Relaxed structures: GaAlP2

In GaAlP2, one P atom in 16 (next to 2 Al, 1 Ga and 1 P) was replaced by Ge or As. All runs used one cell of 32 atoms, in which the atoms and the lattice relaxed.

Ge substituting for P (next to 2 Al, 1 Ga and 1 P) in GaAlP2 (C2/m), 1 in 16, relaxed in r2SCAN:
32
Lattice="-5.4347 -1.9345 -6.5971 -6.5868 5.7899 -0.0107 1.1468 7.7094 -6.5696" pbc="T T T"
Ga -9.084 9.612 -11.756
Al -6.585 5.771 -11.301
Al -6.612 9.579 -11.348
P -5.951 3.847 -10.047
P -5.952 7.69 -10.044
P -3.761 3.857 -9.703
P -3.769 7.708 -9.701
Al -9.727 7.713 -8.457
Al -3.135 5.784 -8.416
Ga -7.233 3.871 -8.019
Ga -7.242 7.717 -8.031
Ga -7.258 11.577 -7.966
P -6.536 1.917 -6.823
P -6.527 5.794 -6.79
P -6.526 9.622 -6.78
P 0.075 7.712 -6.744
P -4.373 1.934 -6.398
P -10.923 3.851 -6.403
P -4.366 5.792 -6.377
P -4.36 9.636 -6.401
Ga -3.654 0.016 -5.173
Ga -3.62 3.855 -5.158
Ga -3.635 7.716 -5.154
Al -7.769 5.84 -4.76
Al -1.144 3.859 -4.723
Ge -7.14 3.842 -3.47
P -7.099 7.727 -3.471
P -4.853 3.864 -3.121
P -4.916 7.718 -3.126
Al -4.262 1.93 -1.878
Al -4.268 5.786 -1.867
Ga -1.787 1.901 -1.434

Ge substituting for P (next to 2 Al, 1 Ga and 1 P) in GaAlP2 (C2/m), 1 in 16, relaxed in PBEsol:
32
Lattice="-5.4326 -1.9243 -6.5798 -6.5792 5.765 -0.0166 1.1423 7.6792 -6.5521" pbc="T T T"
Ga -9.085 9.573 -11.73
Al -6.591 5.752 -11.272
Al -6.618 9.54 -11.327
P -5.949 3.834 -10.019
P -5.949 7.664 -10.018
P -3.761 3.844 -9.679
P -3.767 7.677 -9.68
Al -3.128 5.763 -8.391
Al -9.714 7.682 -8.439
Ga -7.225 3.86 -8.002
Ga -7.235 7.687 -8.015
Ga -7.25 11.527 -7.941
P -6.534 1.913 -6.812
P -6.524 5.775 -6.78
P -6.524 9.582 -6.766
P 0.072 7.681 -6.725
P -4.374 1.928 -6.381
P -10.912 3.835 -6.39
P -4.365 5.769 -6.36
P -4.359 9.596 -6.387
Ga -3.657 0.019 -5.162
Ga -3.623 3.841 -5.15
Ga -3.637 7.686 -5.145
Al -7.771 5.818 -4.758
Al -1.153 3.843 -4.71
Ge -7.137 3.831 -3.461
P -7.094 7.694 -3.463
P -4.848 3.846 -3.12
P -4.913 7.685 -3.126
Al -4.25 1.922 -1.873
Al -4.257 5.762 -1.865
Ga -1.781 1.889 -1.429

As substituting for P (next to 2 Al, 1 Ga and 1 P) in GaAlP2 (C2/m), 1 in 16, relaxed in r2SCAN:
32
Lattice="-5.4104 -1.9311 -6.6022 -6.5613 5.7932 -0.0115 1.1505 7.7239 -6.5904" pbc="T T T"
Ga -9.043 9.643 -11.776
Al -6.566 9.595 -11.374
Al -6.55 5.789 -11.321
P -5.93 3.862 -10.069
P -5.928 7.713 -10.071
P -3.735 3.863 -9.722
P -3.734 7.723 -9.724
Al -3.13 5.794 -8.453
Al -9.681 7.724 -8.476
Ga -7.195 3.872 -8.035
Ga -7.2 7.73 -8.045
Ga -7.231 11.586 -7.962
P -6.501 1.927 -6.825
P -6.498 5.805 -6.816
P 0.068 7.729 -6.77
P -6.501 9.642 -6.791
P -4.329 1.936 -6.407
P -10.875 3.859 -6.41
P -4.328 5.797 -6.396
P -4.325 9.65 -6.406
Ga -3.635 0.01 -5.177
Ga -3.611 3.863 -5.177
Ga -3.621 7.726 -5.167
Al -7.72 5.854 -4.78
Al -1.135 3.865 -4.724
As -7.12 3.862 -3.486
P -7.08 7.736 -3.478
P -4.82 3.861 -3.122
P -4.887 7.725 -3.133
Al -4.257 1.924 -1.869
Al -4.259 5.799 -1.87
Ga -1.78 1.915 -1.435

As substituting for P (next to 2 Al, 1 Ga and 1 P) in GaAlP2 (C2/m), 1 in 16, relaxed in PBEsol:
32
Lattice="-5.4042 -1.9248 -6.5836 -6.5516 5.7747 -0.0133 1.1468 7.699 -6.5698" pbc="T T T"
Ga -9.039 9.612 -11.743
Al -6.55 5.771 -11.287
Al -6.566 9.56 -11.344
P -5.924 3.85 -10.037
P -5.922 7.687 -10.039
P -3.731 3.85 -9.694
P -3.73 7.699 -9.697
Al -9.663 7.698 -8.452
Al -3.122 5.776 -8.427
Ga -7.182 3.86 -8.012
Ga -7.187 7.705 -8.022
Ga -7.22 11.549 -7.933
P -6.494 1.921 -6.81
P -6.49 5.787 -6.8
P -6.494 9.609 -6.771
P 0.066 7.705 -6.748
P -4.325 1.93 -6.387
P -10.859 3.846 -6.392
P -4.322 5.779 -6.376
P -4.32 9.619 -6.387
Ga -3.637 0.01 -5.164
Ga -3.611 3.851 -5.165
Ga -3.621 7.701 -5.154
Al -7.717 5.839 -4.771
Al -1.142 3.852 -4.71
As -7.114 3.849 -3.476
P -7.071 7.711 -3.467
P -4.813 3.849 -3.117
P -4.879 7.7 -3.127
Al -4.244 1.918 -1.864
Al -4.247 5.781 -1.865
Ga -1.772 1.908 -1.43
